Relaxed structures: In3GaN4

In strained In3GaN4, one Ga atom in 4 was replaced by Ge or Cd. All runs used one cell of 32 atoms, in which the atoms and the lattice normal to the strained plane relaxed.

In3GaN4 (Cm), under +1.2% of biaxial strain in the (001) plane ({10-11} on the underlying hexagonal axes), relaxed in PBE:
{"group": "Cm", "cell": {"a": 12.809, "b": 3.526, "c": 6.024, "beta": 117.16}, "sites": [["Ga", "2a", 0.0008, 0, 0.663], ["In", "2a", 0.2444, 0.5, 0.0756], ["In", "2a", 0.2546, 0, 0.5856], ["In", "2a", 0.4994, 0, 0.1703], ["N", "2a", 0.1765, 0, 0.8411], ["N", "2a", 0.1886, 0.5, 0.3604], ["N", "2a", 0.438, 0.5, 0.2913], ["N", "2a", 0.4487, 0, 0.7637]]}

Ge substituting for Ga in In3GaN4 (Cm), under +1.2% of biaxial strain in the (001) plane ({10-11} on the underlying hexagonal axes), 1 in 4, relaxed in PBE:
32
Lattice="3.5263 -2.8678 -5.311 -3.5263 -2.8678 -5.311 -3.5263 10.1066 -5.3114" pbc="T T T"
Ga -3.524 5.334 -14.139
N -3.527 3.546 -13.216
N -1.763 0.311 -12.867
In -3.534 3.73 -11.043
N 0.002 -1.645 -10.53
N -1.763 4.828 -10.531
N -5.289 4.852 -10.536
N -3.591 1.801 -9.882
N 0.065 1.801 -9.882
Ga -1.763 1.704 -8.781
Ga -3.529 8.202 -8.828
In -0.007 -1.244 -8.427
In -5.289 5.265 -8.443
In -1.763 5.255 -8.435
N -1.763 -0.07 -7.896
N 1.763 -0.004 -7.934
N -3.525 6.413 -7.905
N 0.005 -3.249 -7.518
N -1.763 3.235 -7.522
In 1.763 -3.356 -6.217
In -1.763 -3.34 -6.225
In -3.511 3.122 -6.222
In -0.015 3.122 -6.222
In -1.763 0.08 -5.705
In 1.763 0.096 -5.707
In -3.519 6.598 -5.732
N -0.002 1.223 -5.219
N -1.763 -1.824 -4.592
N 1.763 -1.816 -4.602
Ge -1.763 4.577 -3.52
In 0.007 1.624 -3.116
N -0.005 -0.381 -2.207

Cd substituting for Ga in In3GaN4 (Cm), under +1.2% of biaxial strain in the (001) plane ({10-11} on the underlying hexagonal axes), 1 in 4, relaxed in PBE:
32
Lattice="3.5263 -2.8658 -5.3461 -3.5263 -2.8658 -5.3461 -3.5263 10.1086 -5.351" pbc="T T T"
Ga -3.538 5.334 -14.232
N -3.538 3.572 -13.309
N -1.763 0.537 -12.807
In -5.289 6.74 -11.596
In -3.5 3.745 -11.129
N 0.001 -1.637 -10.601
N -5.289 4.827 -10.584
N -1.763 4.904 -10.608
N -3.368 1.84 -10.088
N -0.159 1.84 -10.088
Ga -1.763 1.715 -8.92
Ga -3.514 8.2 -8.886
In -0.021 -1.283 -8.478
In -5.289 5.297 -8.483
In -1.763 5.255 -8.496
N -1.763 -0.065 -7.959
N -3.515 6.438 -7.963
N 1.763 -0.297 -7.839
N -0.018 -3.285 -7.557
N -1.763 3.233 -7.569
In 1.763 -3.305 -6.28
In -3.53 3.144 -6.26
In 0.003 3.144 -6.26
In -1.763 0.097 -5.772
In -3.553 6.611 -5.783
In 1.763 0.077 -5.73
N -0.001 1.229 -5.255
N -1.763 -1.815 -4.633
N 1.763 -1.821 -4.613
Cd -1.763 4.557 -3.549
In 0.021 1.583 -3.132
N 0.018 -0.419 -2.211
